Crystal record: WGa2B2 (Imm2)

This crystal was built from CrAl2B2 (Imm2; itself made from CrB4 by substitution) by replacing Cr by W, then replacing Al by Ga.

How was it computed?
The geometry is from PBEsol (VASP, 520 eV cutoff) under symmetry constraints. Values from the machine-learned potential MACE-MPA-0 follow a separate relaxation.

Computing times, on virtual CPUs of a shared server
Method | k-points | One run
PBEsol (VASP) | 13×13×13 | 3.3 min on 2 CPUs
MACE-MPA-0 | n/a | under 1 s on 1 CPU
One run is the wall time to compute the 5-atom cell from scratch, at fixed geometry with those k-points, plus any analysis of its bands, orbitals and charges, which differs between methods.

A machine-learned potential finds that this structure, once disturbed, distorts and gains at least 13 meV per atom. The density of states is a broadened average over interpolated bands, and can be 20% or more from the value at the Fermi level itself. The orbitals' densities at the program's own Fermi level add up to more than the PBEsol density of states. Two such values in three are over 10% too low, and some by half.

Where are the atoms?
The crystal is orthorhombic (Imm2). Its primitive cell in extended XYZ format, in Å:
5
Lattice="-1.6017 3.4822 2.7632 1.6017 -3.4822 2.7632 1.6017 3.4822 -2.7632" pbc="T T T"
B 0 2.623 1.167
B 0 4.341 1.167
Ga 1.602 -1.184 1.681
Ga 1.602 1.184 1.681
W 0 0 5.357

What does the calculation predict?
Property | Method and value
Formation energy (eV/atom) | PBEsol gives 0.221, MACE-MPA-0 gives 0.253
Volume per atom (Å³) | PBEsol gives 12.33, MACE-MPA-0 gives 12.54
Density of states at E_F (states/eV per atom) | PBEsol gives 0.04

It has no band gap in PBEsol.

What is known of its stability?
At 0 K, MACE-MPA-0 finds it unstable against strain. In PBEsol it is unstable against its elements.